Relaxed structures: TaNO

Hydrostatic pressure was applied to TaNO. The atoms and the lattice relaxed at each pressure.

TaNO (P21/c), relaxed in r2SCAN+SOC:
{"group": "P2_1/c", "cell": {"a": 4.969, "b": 5.033, "c": 5.185, "beta": 99.63}, "sites": [["N", "4e", 0.0557, 0.744, 0.5212], ["O", "4e", 0.4378, 0.1741, 0.6531], ["Ta", "4e", 0.207, 0.0452, 0.2839]]}

TaNO (P21/c), at 5 GPa, relaxed in HSE06:
{"group": "P2_1/c", "cell": {"a": 4.935, "b": 5.005, "c": 5.141, "beta": 99.66}, "sites": [["N", "4e", 0.0564, 0.7437, 0.5195], ["O", "4e", 0.437, 0.1723, 0.6545], ["Ta", "4e", 0.2068, 0.0449, 0.2849]]}

TaNO (P21/c), at 5 GPa, relaxed in PBEsol:
{"group": "P2_1/c", "cell": {"a": 4.919, "b": 5.003, "c": 5.141, "beta": 99.74}, "sites": [["N", "4e", 0.0608, 0.7437, 0.5184], ["O", "4e", 0.4367, 0.1713, 0.6557], ["Ta", "4e", 0.2055, 0.0461, 0.2846]]}

TaNO (P21/c), at 5 GPa, relaxed in r2SCAN:
{"group": "P2_1/c", "cell": {"a": 4.939, "b": 5.014, "c": 5.156, "beta": 99.57}, "sites": [["N", "4e", 0.0576, 0.7438, 0.5198], ["O", "4e", 0.4372, 0.1726, 0.6549], ["Ta", "4e", 0.2066, 0.045, 0.2842]]}

TaNO (P21/c), at 5 GPa, relaxed in r2SCAN+SOC:
{"group": "P2_1/c", "cell": {"a": 4.937, "b": 5.011, "c": 5.154, "beta": 99.56}, "sites": [["N", "4e", 0.0576, 0.7438, 0.5199], ["O", "4e", 0.4372, 0.1725, 0.6549], ["Ta", "4e", 0.2066, 0.0449, 0.2842]]}

TaNO (P21/c), at 10 GPa, relaxed in HSE06:
{"group": "P2_1/c", "cell": {"a": 4.903, "b": 4.988, "c": 5.111, "beta": 99.55}, "sites": [["N", "4e", 0.0581, 0.7434, 0.5184], ["O", "4e", 0.436, 0.1697, 0.6571], ["Ta", "4e", 0.2065, 0.0446, 0.285]]}

TaNO (P21/c), at 10 GPa, relaxed in PBEsol:
{"group": "P2_1/c", "cell": {"a": 4.887, "b": 4.985, "c": 5.112, "beta": 99.66}, "sites": [["N", "4e", 0.0627, 0.7434, 0.5175], ["O", "4e", 0.4358, 0.1692, 0.6579], ["Ta", "4e", 0.2051, 0.046, 0.2848]]}

TaNO (P21/c), at 10 GPa, relaxed in r2SCAN:
{"group": "P2_1/c", "cell": {"a": 4.907, "b": 4.996, "c": 5.125, "beta": 99.47}, "sites": [["N", "4e", 0.0594, 0.7435, 0.5186], ["O", "4e", 0.4361, 0.1699, 0.6576], ["Ta", "4e", 0.2063, 0.0447, 0.2844]]}

TaNO (P21/c), at 10 GPa, relaxed in r2SCAN+SOC:
{"group": "P2_1/c", "cell": {"a": 4.905, "b": 4.994, "c": 5.124, "beta": 99.46}, "sites": [["N", "4e", 0.0594, 0.7435, 0.5186], ["O", "4e", 0.4361, 0.1698, 0.6576], ["Ta", "4e", 0.2063, 0.0446, 0.2844]]}

TaNO (P21/c), at 15 GPa, relaxed in HSE06:
{"group": "P2_1/c", "cell": {"a": 4.873, "b": 4.973, "c": 5.082, "beta": 99.44}, "sites": [["N", "4e", 0.0598, 0.743, 0.5173], ["O", "4e", 0.4347, 0.1668, 0.66], ["Ta", "4e", 0.2062, 0.0444, 0.2851]]}

TaNO (P21/c), at 15 GPa, relaxed in PBEsol:
{"group": "P2_1/c", "cell": {"a": 4.855, "b": 4.97, "c": 5.082, "beta": 99.55}, "sites": [["N", "4e", 0.0645, 0.743, 0.5165], ["O", "4e", 0.4346, 0.1662, 0.6607], ["Ta", "4e", 0.2047, 0.046, 0.285]]}

TaNO (P21/c), at 15 GPa, relaxed in r2SCAN:
{"group": "P2_1/c", "cell": {"a": 4.876, "b": 4.981, "c": 5.095, "beta": 99.36}, "sites": [["N", "4e", 0.0611, 0.7431, 0.5175], ["O", "4e", 0.4348, 0.1668, 0.6605], ["Ta", "4e", 0.206, 0.0445, 0.2846]]}

TaNO (P21/c), at 15 GPa, relaxed in r2SCAN+SOC:
{"group": "P2_1/c", "cell": {"a": 4.874, "b": 4.979, "c": 5.094, "beta": 99.35}, "sites": [["N", "4e", 0.0611, 0.7431, 0.5175], ["O", "4e", 0.4348, 0.1667, 0.6605], ["Ta", "4e", 0.206, 0.0444, 0.2846]]}

TaNO (P21/c), at 20 GPa, relaxed in HSE06:
{"group": "P2_1/c", "cell": {"a": 4.842, "b": 4.962, "c": 5.053, "beta": 99.31}, "sites": [["N", "4e", 0.0614, 0.7425, 0.5162], ["O", "4e", 0.433, 0.1629, 0.6636], ["Ta", "4e", 0.2059, 0.0441, 0.2852]]}

TaNO (P21/c), at 20 GPa, relaxed in PBEsol:
{"group": "P2_1/c", "cell": {"a": 4.823, "b": 4.958, "c": 5.052, "beta": 99.41}, "sites": [["N", "4e", 0.0663, 0.7424, 0.5155], ["O", "4e", 0.4329, 0.1624, 0.6642], ["Ta", "4e", 0.2044, 0.0459, 0.2851]]}

TaNO (P21/c), at 20 GPa, relaxed in r2SCAN:
{"group": "P2_1/c", "cell": {"a": 4.846, "b": 4.97, "c": 5.064, "beta": 99.22}, "sites": [["N", "4e", 0.0627, 0.7425, 0.5163], ["O", "4e", 0.4329, 0.1626, 0.6644], ["Ta", "4e", 0.2057, 0.0442, 0.2847]]}

TaNO (P21/c), at 20 GPa, relaxed in r2SCAN+SOC:
{"group": "P2_1/c", "cell": {"a": 4.843, "b": 4.968, "c": 5.062, "beta": 99.21}, "sites": [["N", "4e", 0.0627, 0.7425, 0.5163], ["O", "4e", 0.433, 0.1626, 0.6643], ["Ta", "4e", 0.2057, 0.0442, 0.2847]]}
